Relaxed structures: ZrSHCl

A uniaxial stress strained ZrSHCl along [1-100]. Positive strain is tensile. Indices refer to the conventional cell of the ordered crystal (R3m). The atoms and the rest of the lattice relaxed, so that the only stress is the imposed one.

ZrSHCl (R3m), relaxed in LDA (VASP):
{"group": "R3m", "cell": {"a": 3.449, "c": 18.636}, "sites": [["Cl", "3a", 0, 0, 0.7607], ["H", "3a", 0, 0, 0.3372], ["S", "3a", 0, 0, 0.5817], ["Zr", "3a", 0, 0, 0.0006]]}

ZrSHCl (R3m), relaxed in HSE06+D3(BJ) (our DFT code):
{"group": "R3m", "cell": {"a": 3.459, "c": 18.599}, "sites": [["Cl", "3a", 0, 0, 0.2389], ["H", "3a", 0, 0, 0.6621], ["S", "3a", 0, 0, 0.4187], ["Zr", "3a", 0, 0, 0.0001]]}

ZrSHCl (R3m), -2.4% uniaxial strain along [1-100], relaxed in r2SCAN+D3(BJ) (our DFT code):
{"group": "Cm", "cell": {"a": 5.911, "b": 3.521, "c": 6.721, "beta": 107.49}, "sites": [["Cl", "2a", 0.2379, 0, 0.7217], ["H", "2a", 0.1612, 0.5, 0.9864], ["S", "2a", 0.4199, 0, 0.2506], ["Zr", "2a", 0.0008, 0, 0.0008]]}

ZrSHCl (R3m), -2.4% uniaxial strain along [1-100], relaxed in rVV10 (our DFT code):
{"group": "Cm", "cell": {"a": 5.979, "b": 3.564, "c": 6.728, "beta": 107.67}, "sites": [["Cl", "2a", 0.2366, 0, 0.718], ["H", "2a", 0.161, 0.5, 0.9858], ["S", "2a", 0.4211, 0, 0.2543], ["Zr", "2a", 0.0011, 0, 0.0012]]}

ZrSHCl (R3m), -2.4% uniaxial strain along [1-100], relaxed in HSE06+D3(BJ) (our DFT code):
{"group": "Cm", "cell": {"a": 5.847, "b": 3.482, "c": 6.533, "beta": 107.86}, "sites": [["Cl", "2a", 0.2361, 0, 0.7161], ["H", "2a", 0.1608, 0.5, 0.9863], ["S", "2a", 0.4224, 0, 0.2568], ["Zr", "2a", 0.0006, 0, 0.0002]]}

ZrSHCl (R3m), -2.4% uniaxial strain along [1-100], relaxed in LDA (CP2K):
{"group": "Cm", "cell": {"a": 5.809, "b": 3.46, "c": 6.507, "beta": 107.78}, "sites": [["Cl", "2a", 0.2363, 0, 0.7156], ["H", "2a", 0.1611, 0.5, 0.9886], ["S", "2a", 0.4223, 0, 0.2569], ["Zr", "2a", 0, 0, 0.9983]]}

ZrSHCl (R3m), -1.2% uniaxial strain along [1-100], relaxed in r2SCAN+D3(BJ) (our DFT code):
{"group": "Cm", "cell": {"a": 5.984, "b": 3.508, "c": 6.711, "beta": 107.47}, "sites": [["Cl", "2a", 0.2395, 0, 0.7219], ["H", "2a", 0.1618, 0.5, 0.9863], ["S", "2a", 0.418, 0, 0.2502], ["Zr", "2a", 0.0005, 0, 0.0009]]}

ZrSHCl (R3m), -1.2% uniaxial strain along [1-100], relaxed in rVV10 (our DFT code):
{"group": "Cm", "cell": {"a": 6.053, "b": 3.55, "c": 6.716, "beta": 107.67}, "sites": [["Cl", "2a", 0.2381, 0, 0.7182], ["H", "2a", 0.1616, 0.5, 0.9859], ["S", "2a", 0.4193, 0, 0.254], ["Zr", "2a", 0.0008, 0, 0.0013]]}

ZrSHCl (R3m), -1.2% uniaxial strain along [1-100], relaxed in HSE06+D3(BJ) (our DFT code):
{"group": "Cm", "cell": {"a": 5.919, "b": 3.47, "c": 6.521, "beta": 107.81}, "sites": [["Cl", "2a", 0.2377, 0, 0.7164], ["H", "2a", 0.1615, 0.5, 0.9863], ["S", "2a", 0.4203, 0, 0.2564], ["Zr", "2a", 0.0003, 0, 0.0003]]}

ZrSHCl (R3m), -1.2% uniaxial strain along [1-100], relaxed in LDA (CP2K):
{"group": "Cm", "cell": {"a": 5.88, "b": 3.448, "c": 6.494, "beta": 107.76}, "sites": [["Cl", "2a", 0.2377, 0, 0.7158], ["H", "2a", 0.1621, 0.5, 0.9885], ["S", "2a", 0.4203, 0, 0.2567], ["Zr", "2a", 0.4997, 0.5, 0.9984]]}

ZrSHCl (R3m), +1.2% uniaxial strain along [1-100], relaxed in r2SCAN+D3(BJ) (our DFT code):
{"group": "Cm", "cell": {"a": 6.129, "b": 3.485, "c": 6.696, "beta": 107.64}, "sites": [["Cl", "2a", 0.2418, 0, 0.7223], ["H", "2a", 0.1622, 0.5, 0.9863], ["S", "2a", 0.4156, 0, 0.2496], ["Zr", "2a", 0.0002, 0, 0.0011]]}

ZrSHCl (R3m), +1.2% uniaxial strain along [1-100], relaxed in rVV10 (our DFT code):
{"group": "Cm", "cell": {"a": 6.2, "b": 3.525, "c": 6.696, "beta": 107.84}, "sites": [["Cl", "2a", 0.2406, 0, 0.7185], ["H", "2a", 0.1621, 0.5, 0.9859], ["S", "2a", 0.4168, 0, 0.2535], ["Zr", "2a", 0.0003, 0, 0.0015]]}

ZrSHCl (R3m), +1.2% uniaxial strain along [1-100], relaxed in HSE06+D3(BJ) (our DFT code):
{"group": "Cm", "cell": {"a": 6.062, "b": 3.448, "c": 6.506, "beta": 107.95}, "sites": [["Cl", "2a", 0.2399, 0, 0.7169], ["H", "2a", 0.1624, 0.5, 0.9863], ["S", "2a", 0.4174, 0, 0.2557], ["Zr", "2a", 0, 0, 0.0006]]}

ZrSHCl (R3m), +1.2% uniaxial strain along [1-100], relaxed in LDA (CP2K):
{"group": "Cm", "cell": {"a": 6.023, "b": 3.425, "c": 6.475, "beta": 107.93}, "sites": [["Cl", "2a", 0.2394, 0, 0.716], ["H", "2a", 0.1634, 0.5, 0.9885], ["S", "2a", 0.4177, 0, 0.2563], ["Zr", "2a", 0.4993, 0.5, 0.9986]]}

ZrSHCl (R3m), +2.4% uniaxial strain along [1-100], relaxed in r2SCAN+D3(BJ) (our DFT code):
{"group": "Cm", "cell": {"a": 6.202, "b": 3.474, "c": 6.691, "beta": 107.79}, "sites": [["Cl", "2a", 0.2428, 0, 0.7225], ["H", "2a", 0.1621, 0.5, 0.9864], ["S", "2a", 0.4147, 0, 0.2493], ["Zr", "2a", 0.0002, 0, 0.0013]]}

ZrSHCl (R3m), +2.4% uniaxial strain along [1-100], relaxed in rVV10 (our DFT code):
{"group": "Cm", "cell": {"a": 6.274, "b": 3.514, "c": 6.689, "beta": 107.98}, "sites": [["Cl", "2a", 0.2417, 0, 0.7185], ["H", "2a", 0.162, 0.5, 0.9859], ["S", "2a", 0.416, 0, 0.2533], ["Zr", "2a", 0.0001, 0, 0.0017]]}

ZrSHCl (R3m), +2.4% uniaxial strain along [1-100], relaxed in LDA (VASP):
{"group": "Cm", "cell": {"a": 6.118, "b": 3.428, "c": 6.507, "beta": 108.05}, "sites": [["Cl", "2a", 0.2408, 0, 0.7182], ["H", "2a", 0.1638, 0.5, 0.9883], ["S", "2a", 0.4162, 0, 0.2545], ["Zr", "2a", 0.499, 0.5, 0.9983]]}

ZrSHCl (R3m), +2.4% uniaxial strain along [1-100], relaxed in HSE06+D3(BJ) (our DFT code):
{"group": "Cm", "cell": {"a": 6.134, "b": 3.438, "c": 6.501, "beta": 108.07}, "sites": [["Cl", "2a", 0.2409, 0, 0.717], ["H", "2a", 0.1625, 0.5, 0.9863], ["S", "2a", 0.4164, 0, 0.2554], ["Zr", "2a", 0.5, 0.5, 0.0007]]}

ZrSHCl (R3m), +2.4% uniaxial strain along [1-100], other dimensions held, relaxed in r2SCAN+D3(BJ) (our DFT code):
{"group": "Cm", "cell": {"a": 6.202, "b": 3.497, "c": 6.717, "beta": 107.92}, "sites": [["Cl", "2a", 0.2421, 0, 0.7236], ["H", "2a", 0.162, 0.5, 0.9864], ["S", "2a", 0.4154, 0, 0.2481], ["Zr", "2a", 0.0003, 0, 0.0013]]}

ZrSHCl (R3m), +2.4% uniaxial strain along [1-100], other dimensions held, relaxed in rVV10 (our DFT code):
{"group": "Cm", "cell": {"a": 6.274, "b": 3.537, "c": 6.72, "beta": 108.13}, "sites": [["Cl", "2a", 0.2409, 0, 0.7198], ["H", "2a", 0.1619, 0.5, 0.9859], ["S", "2a", 0.4167, 0, 0.2519], ["Zr", "2a", 0.0003, 0, 0.0018]]}

ZrSHCl (R3m), +2.4% uniaxial strain along [1-100], other dimensions held, relaxed in HSE06+D3(BJ) (our DFT code):
{"group": "Cm", "cell": {"a": 6.134, "b": 3.459, "c": 6.528, "beta": 108.25}, "sites": [["Cl", "2a", 0.24, 0, 0.7181], ["H", "2a", 0.1623, 0.5, 0.9862], ["S", "2a", 0.4173, 0, 0.2543], ["Zr", "2a", 0.0001, 0, 0.0008]]}

ZrSHCl (R3m), +2.4% uniaxial strain along [1-100], other dimensions held, relaxed in LDA (CP2K):
{"group": "Cm", "cell": {"a": 6.094, "b": 3.436, "c": 6.499, "beta": 108.21}, "sites": [["Cl", "2a", 0.2396, 0, 0.7175], ["H", "2a", 0.1635, 0.5, 0.9885], ["S", "2a", 0.4175, 0, 0.2547], ["Zr", "2a", 0.4993, 0.5, 0.9988]]}
